Crystal record: In4Se5S (Cm)

This crystal was derived from In2S3 (Cm) by replacing 83.3% of the S by Se in an ordered pattern.

The DFT code relaxed the cell in r2SCAN+D3(BJ), with the DFT code's soft PAW datasets, plane waves to 500 eV, Gaussian smearing of 0.02 eV. A copy was also relaxed with the hybrid HSE06+D3(BJ) and rVV10.

Computing times, on virtual CPUs of a shared AMD EPYC server
Method | k-points | One run
r2SCAN+D3(BJ) | 7×4×7 | 3.5 min on 1 CPU
rVV10 | 7×4×7 | 2.5 min on 1 CPU
r2SCAN+D3(BJ)-ATM | 7×4×7 | 3.2 min on 2 CPUs
RS-DDH | 4×2×4 | 95 s on 2 CPUs
HSE06+D3(BJ) | 4×3×4 | 2.9 min on 2 CPUs
One run is the wall time to compute the 10-atom cell from scratch, at fixed geometry with those k-points, plus any analysis of its bands, orbitals and charges, which differs between methods. One run of RS-DDH leaves out the run for its permittivity. Semilocal runs correct the energies, forces and stresses of HSE06+D3(BJ) for a coarse k-mesh, and a single run's time leaves them out.

The formation energy's elemental references include the S8 molecule. HSE06+D3(BJ): In tests on layered crystals, this functional made a layer's own lattice about 1% too small, and put the layers about 3% too close. The HSE06+D3(BJ) k-mesh is coarse, which can put its gap about 0.05 eV off.

The crystal is monoclinic (Cm). Its primitive cell in POSCAR format:
In4Se5S
1.0
0 3.9074 0
6.9272 0 0.0262
-0.9642 -1.9537 -9.4122
Se S In
5 1 4
Direct
0.5757 0.1975 0.1515
0.9045 0.3765 0.8089
0.4049 0.8764 0.8099
0.7333 0.9267 0.4666
0.2328 0.4277 0.4656
0.0676 0.6944 0.1352
0.0058 0.9976 0.0116
0.5058 0.5045 0.0116
0.8031 0.6188 0.6062
0.3032 0.1201 0.6063

Property | Method and value
Band gap (eV) | r2SCAN+D3(BJ) gives 0.92, HSE06+D3(BJ) gives 1.07, rVV10 gives 0.24
Formation energy (eV/atom) | r2SCAN+D3(BJ) gives −0.697, HSE06+D3(BJ) gives −0.654, rVV10 gives −0.496
Volume per atom (Å³) | r2SCAN+D3(BJ) gives 25.47, HSE06+D3(BJ) gives 24.18, rVV10 gives 26.50
Harmonic-mean electron mass (m_e) | r2SCAN+D3(BJ) gives 0.328, HSE06+D3(BJ) gives 0.285

In r2SCAN+D3(BJ) the gap is indirect; the valence edge is mainly Se p; the conduction edge is mainly In s, Se p and In p.

At 0 K, r2SCAN+D3(BJ) finds a vibration that is very soft or unstable. Its r2SCAN+D3(BJ) energy of mixing from In2S3 and In2Se3 in the Cm structure is +4 meV/atom.